ErPrCo6 (R3m)

The starting structure is that of GdYCo6 (R3m), with Gd replaced by Pr, and Y replaced by Er.

VASP relaxed the atoms and the lattice in PBE, with PBE PAW potentials (Co, Pr_3, Er_3), a 520 eV cutoff, Gaussian smearing of 0.1 eV and 6×6×6 k-points along the computed cell's own vectors. The spins are collinear and spin–orbit coupling is left out, so no moment has an orbital part. An atom's moment is the part within a sphere round it, so the atoms' moments needn't add up to the cell's. In a test, such moments on V to Ni lay typically 0.2 to 0.4 μB from measured ordered moments.

Computing times, on virtual CPUs of a shared Intel Xeon server
Method | k-points | Work | Runs | Total CPU time
PBE (VASP) | 6×6×6 | 1 cell of 24 atoms, relaxed | 2 | 5.1 h
A total includes any relaxation, mostly from another method's geometry, and further runs for band edges, spin states, other properties or references, whose cells and meshes can differ.

The 4f electrons of Pr are frozen in the core, as in Pr³⁺, so no computed moment includes theirs. By Hund's rules the free ion has 3.2 μB, from spin and orbit together, and a crystal's field can lower that. The 4f electrons of Er are frozen in the core, as in Er³⁺, so no computed moment includes theirs. By Hund's rules the free ion has 9 μB, from spin and orbit together, and a crystal's field can lower that. The PBE formation energy is against the pure elements, each relaxed by the same method, and has no fitted corrections. In a test on known compounds, such values lay typically 0.05 eV per atom from measured enthalpies, and over 0.18 in one case of ten. It doesn't show whether the crystal is stable against other compounds.

The crystal is trigonal (R3m). Its 24-atom cell in fractional coordinates:
a, b, c = 4.983, 4.983, 16.812 Å; α, β, γ = 98.52°, 98.52°, 60°
Co 0.3324 0.3324 0.9972
Co 0.8345 0.8345 0.5034
Co 0.1675 0.1675 0.5024
Co 0.6658 0.6658 0.9974
Co 0.9599 0.9599 0.3852
Co 0.4593 0.4593 0.8792
Co 0.9599 0.4654 0.3852
Co 0.4593 0.9605 0.8792
Co 0.4654 0.9599 0.3852
Co 0.9605 0.4593 0.8792
Co 0.54 0.54 0.1152
Co 0.0416 0.0416 0.6211
Co 0.54 0.0351 0.1152
Co 0.0416 0.5379 0.6211
Co 0.0351 0.54 0.1152
Co 0.5379 0.0416 0.6211
Co 0.7501 0.7501 0.2503
Co 0.2495 0.2495 0.7484
Pr 0.4308 0.4308 0.2923
Pr 0.9297 0.9297 0.7891
Pr 0.0694 0.0694 0.2083
Er 0.5693 0.5693 0.7078
Er 0.9994 0.9994 0.9981
Er 0.5011 0.5011 0.5032

Spin moments in μB, without the 4f electrons of Pr and Er, in the same order of atoms:
PBE: 1.44 1.46 1.46 1.47 1.28 1.29 1.28 1.29 1.28 1.29 1.29 1.30 1.29 1.30 1.29 1.30 0.98 1.13 −0.24 −0.24 −0.24 −0.42 −0.32 −0.32

Property | Method and value
Net spin moment of the 24-atom cell, without the 4f electrons of Pr and Er | PBE gives 20.69 μB
Formation energy | PBE gives −0.094 eV/atom
Volume | PBE gives 14.84 Å³ per atom

In PBE the state given has antiparallel spins that don't cancel, and no gap or one of under 0.1 eV. Its spins started with sizes of 2.5 μB on Co. The crystal was relaxed from a start with parallel spins. No other order was tried, so the true one is left open. The relaxation kept the symmetry of the atoms and their starting spins. Any distortions of under 0.02 Å were then averaged out.